Relaxed structures: MgGeP2

A uniaxial stress strained MgGeP2 along [001]. Positive strain is tensile. The atoms and the rest of the lattice relaxed, so that the only stress is the imposed one.

MgGeP2 (I-42d), +0.8% uniaxial strain along [001], relaxed in r2SCAN (our DFT code):
{"group": "I-42d", "cell": {"a": 5.749, "c": 10.702}, "sites": [["Ge", "4b", 0, 0, 0.5], ["Mg", "4a", 0, 0, 0], ["P", "8d", 0.2198, 0.75, 0.625]]}

MgGeP2 (I-42d), +0.8% uniaxial strain along [001], relaxed in PBEsol (our DFT code):
{"group": "I-42d", "cell": {"a": 5.752, "c": 10.632}, "sites": [["Ge", "4b", 0, 0, 0.5], ["Mg", "4a", 0, 0, 0], ["P", "8d", 0.2201, 0.75, 0.625]]}

MgGeP2 (I-42d), +0.8% uniaxial strain along [001], relaxed in LDA (GPAW):
{"group": "I-42d", "cell": {"a": 5.701, "c": 10.597}, "sites": [["Ge", "4b", 0, 0, 0.5], ["Mg", "4a", 0, 0, 0], ["P", "8d", 0.2219, 0.75, 0.625]]}

MgGeP2 (I-42d), +0.8% uniaxial strain along [001], relaxed in r2SCAN+D3(BJ) (our DFT code):
{"group": "I-42d", "cell": {"a": 5.725, "c": 10.631}, "sites": [["Ge", "4b", 0, 0, 0.5], ["Mg", "4a", 0, 0, 0], ["P", "8d", 0.2203, 0.75, 0.625]]}

MgGeP2 (I-42d), +1.6% uniaxial strain along [001], relaxed in r2SCAN (our DFT code):
{"group": "I-42d", "cell": {"a": 5.733, "c": 10.786}, "sites": [["Ge", "4b", 0, 0, 0.5], ["Mg", "4a", 0, 0, 0], ["P", "8d", 0.22, 0.75, 0.625]]}

MgGeP2 (I-42d), +1.6% uniaxial strain along [001], relaxed in PBEsol (our DFT code):
{"group": "I-42d", "cell": {"a": 5.735, "c": 10.716}, "sites": [["Ge", "4b", 0, 0, 0.5], ["Mg", "4a", 0, 0, 0], ["P", "8d", 0.2204, 0.75, 0.625]]}

MgGeP2 (I-42d), +1.6% uniaxial strain along [001], relaxed in LDA (GPAW):
{"group": "I-42d", "cell": {"a": 5.684, "c": 10.681}, "sites": [["Ge", "4b", 0, 0, 0.5], ["Mg", "4a", 0, 0, 0], ["P", "8d", 0.2221, 0.75, 0.625]]}

MgGeP2 (I-42d), +1.6% uniaxial strain along [001], relaxed in r2SCAN+D3(BJ) (our DFT code):
{"group": "I-42d", "cell": {"a": 5.709, "c": 10.715}, "sites": [["Ge", "4b", 0, 0, 0.5], ["Mg", "4a", 0, 0, 0], ["P", "8d", 0.2205, 0.75, 0.625]]}

MgGeP2 (I-42d), +2.4% uniaxial strain along [001], relaxed in r2SCAN (our DFT code):
{"group": "I-42d", "cell": {"a": 5.717, "c": 10.871}, "sites": [["Ge", "4b", 0, 0, 0.5], ["Mg", "4a", 0, 0, 0], ["P", "8d", 0.2203, 0.75, 0.625]]}

MgGeP2 (I-42d), +2.4% uniaxial strain along [001], relaxed in PBEsol (our DFT code):
{"group": "I-42d", "cell": {"a": 5.719, "c": 10.801}, "sites": [["Ge", "4b", 0, 0, 0.5], ["Mg", "4a", 0, 0, 0], ["P", "8d", 0.2206, 0.75, 0.625]]}

MgGeP2 (I-42d), +2.4% uniaxial strain along [001], relaxed in LDA (GPAW):
{"group": "I-42d", "cell": {"a": 5.668, "c": 10.765}, "sites": [["Ge", "4b", 0, 0, 0.5], ["Mg", "4a", 0, 0, 0], ["P", "8d", 0.2223, 0.75, 0.625]]}

MgGeP2 (I-42d), +2.4% uniaxial strain along [001], relaxed in r2SCAN+D3(BJ) (our DFT code):
{"group": "I-42d", "cell": {"a": 5.693, "c": 10.8}, "sites": [["Ge", "4b", 0, 0, 0.5], ["Mg", "4a", 0, 0, 0], ["P", "8d", 0.2208, 0.75, 0.625]]}

MgGeP2 (I-42d), +2.4% uniaxial strain along [001], other dimensions held, relaxed in r2SCAN (our DFT code):
{"group": "I-42d", "cell": {"a": 5.765, "c": 10.871}, "sites": [["Ge", "4b", 0, 0, 0.5], ["Mg", "4a", 0, 0, 0], ["P", "8d", 0.2195, 0.75, 0.625]]}

MgGeP2 (I-42d), +2.4% uniaxial strain along [001], other dimensions held, relaxed in PBEsol (our DFT code):
{"group": "I-42d", "cell": {"a": 5.769, "c": 10.801}, "sites": [["Ge", "4b", 0, 0, 0.5], ["Mg", "4a", 0, 0, 0], ["P", "8d", 0.2197, 0.75, 0.625]]}

MgGeP2 (I-42d), +2.4% uniaxial strain along [001], other dimensions held, relaxed in LDA (GPAW):
{"group": "I-42d", "cell": {"a": 5.718, "c": 10.765}, "sites": [["Ge", "4b", 0, 0, 0.5], ["Mg", "4a", 0, 0, 0], ["P", "8d", 0.2214, 0.75, 0.625]]}

MgGeP2 (I-42d), +2.4% uniaxial strain along [001], other dimensions held, relaxed in r2SCAN+D3(BJ) (our DFT code):
{"group": "I-42d", "cell": {"a": 5.742, "c": 10.8}, "sites": [["Ge", "4b", 0, 0, 0.5], ["Mg", "4a", 0, 0, 0], ["P", "8d", 0.2199, 0.75, 0.625]]}
